Trigonal TiAlH6 from first principles

This crystal was derived from CrAlF6 (R-3) by replacing F by H, then replacing Cr by Ti.

PBEsol: plane-wave DFT (our DFT code), gave the structure
HSE06: hybrid DFT (our DFT code), relaxed for itself
PET-OMat-S: machine-learned potential, relaxed for itself
r2SCAN: meta-GGA DFT (our DFT code), relaxed for itself

Computing times, on virtual CPUs of a shared AMD EPYC server
Method | k-points | One run
PBEsol (our DFT code) | 10×10×10 | 18 s on 1 CPU
r2SCAN (our DFT code) | 10×10×10 | 25 s on 1 CPU
HSE06 (our DFT code) | 10×10×10 | 48 s on 4 CPUs
RPA@PBEsol (VASP) | n/a | not given
PET-OMat-S | n/a | under 1 s on 1 CPU
PBEsol+DMFT (w2dynamics) | 12×12×12 | not given
One run is the wall time to compute the 8-atom cell from scratch, at fixed geometry with those k-points, plus any analysis of its bands, orbitals and charges, which differs between methods. The RPA's time for a cell covers about twenty starts of its program, on the primitive cell and several k-meshes, which count as one run. DMFT's k-points and times are for primitive cells, which can have fewer atoms, and one run covers its bands and all the iterations of its loop.

The cell's proportions changed by 23% as it relaxed. A machine-learned potential finds that this structure, once disturbed, distorts and gains at least 124 meV per atom. HSE06 tends to make a metal's bands too wide and its moments too large, so a GGA is often nearer to measurement. The density of states is a broadened average over interpolated bands, and can be 20% or more from the value at the Fermi level itself. A review of the runs doubts the formation energy, highest phonon at Γ, band gap and density of states from r2SCAN (our DFT code), HSE06 (our DFT code) and BEEF-vdW (VASP), as a missing or small moment may come from starting with too little spin, or none.

data_TiAlH6
_symmetry_space_group_name_H-M 'R-3'
_symmetry_Int_Tables_number 148
_cell_length_a 3.923
_cell_length_b 3.923
_cell_length_c 13.248
_cell_angle_alpha 90
_cell_angle_beta 90
_cell_angle_gamma 120
loop_
_atom_site_label
_atom_site_fract_x
_atom_site_fract_y
_atom_site_fract_z
H1 0.3696 0.0437 0.0785
Al1 0 0 0
Ti1 0 0 0.5

At 0 K, PBEsol finds it unstable against strain. In PBEsol it is unstable against its elements. The RPA's numerical error is about 5 meV per atom in a crystal with a clear gap and 15 in one without (40 in a magnetic metal), or at times three times that, so it doesn't resolve smaller differences. In RPA@PBEsol (VASP), at the PBEsol geometry and so with some strain energy, this crystal's formation energy from the elements is 0.135 eV/atom.

Property | Method and value
Formation energy (eV/atom) | PBEsol gives 0.057, HSE06 gives 0.090, PET-OMat-S gives 0.069, r2SCAN gives 0.052
Volume per atom (Å³) | PBEsol gives 7.36, HSE06 gives 7.82, PET-OMat-S gives 8.63, r2SCAN gives 8.21
Density of states at E_F (states/eV per atom) | PBEsol gives 0.30, HSE06 gives 0.28, r2SCAN gives 0.47
Highest phonon at Γ (cm⁻¹) | PBEsol gives 1792, HSE06 gives 1902, PET-OMat-S gives 1833, r2SCAN gives 1917

It has no band gap in PBEsol, and the states at the Fermi level are mainly Ti d. It has none in HSE06 either. BEEF-vdW in the program VASP disagrees on the density of states at E_F, giving 0.72 states/eV per atom. Dynamical mean-field theory (PBEsol+DMFT in w2dynamics; U = 3.7 eV and J = 0.57 eV on Ti d) describes the paramagnet at 600 K. Such results depend on U and J. The paramagnet is a Fermi liquid. It has a mass enhancement of 1.4 and no large unscreened d moment.